Computed properties of BaSrTiSnO6 (F-43m)

This crystal was derived from BaTiO3 (Amm2) by replacing 50% of the Ti by Hf in an ordered pattern, then replacing 50% of the Ba by Sr in an ordered pattern, then replacing Hf by Sn.

PBEsol: plane-wave DFT (Quantum ESPRESSO), gave the structure
HSE06: hybrid DFT (VASP), at the PBEsol geometry
MACE-MPA-0: machine-learned potential, relaxed for itself
r2SCAN: meta-GGA DFT (VASP), at the PBEsol geometry

Computing times, on virtual CPUs of a shared server
Method | k-points | One run
PBEsol (Quantum ESPRESSO) | 6×6×6 | 2.8 min on 2 CPUs
r2SCAN (VASP) | 6×6×6 | not given
HSE06 (VASP) | 3×3×3 | not given
MACE-MPA-0 | n/a | under 1 s on 1 CPU
One run is the wall time to compute the 10-atom cell from scratch, at fixed geometry with those k-points, plus any analysis of its bands, orbitals and charges, which differs between methods.

Cubic, F-43m (No. 216), with a = 8.032 Å
O 24f (0, 0, 0.244)
Sn 4b (0, 0, 1/2)
Ti 4a (0, 0, 0)
Sr 4c (1/4, 1/4, 1/4)
Ba 4d (1/4, 1/4, 3/4)

Ti has 6 O at 1.96 Å; Sn has 6 O at 2.06 Å.

Property | Method and value
Band gap (eV) | PBEsol gives 3.13, HSE06 gives 4.73, r2SCAN gives 3.52
Formation energy (eV/atom) | PBEsol gives −2.772, MACE-MPA-0 gives −2.795
Volume per atom (Å³) | PBEsol gives 12.96, MACE-MPA-0 gives 13.38
Bulk modulus (GPa) | MACE-MPA-0 gives 150
Harmonic-mean hole mass (m_e) | r2SCAN gives 1.10

In PBEsol the valence edge is mainly O p; the conduction edge is mainly Ti d.

At 0 K, MACE-MPA-0 finds it unstable, with imaginary vibration at the zone centre (down to 66i cm⁻¹).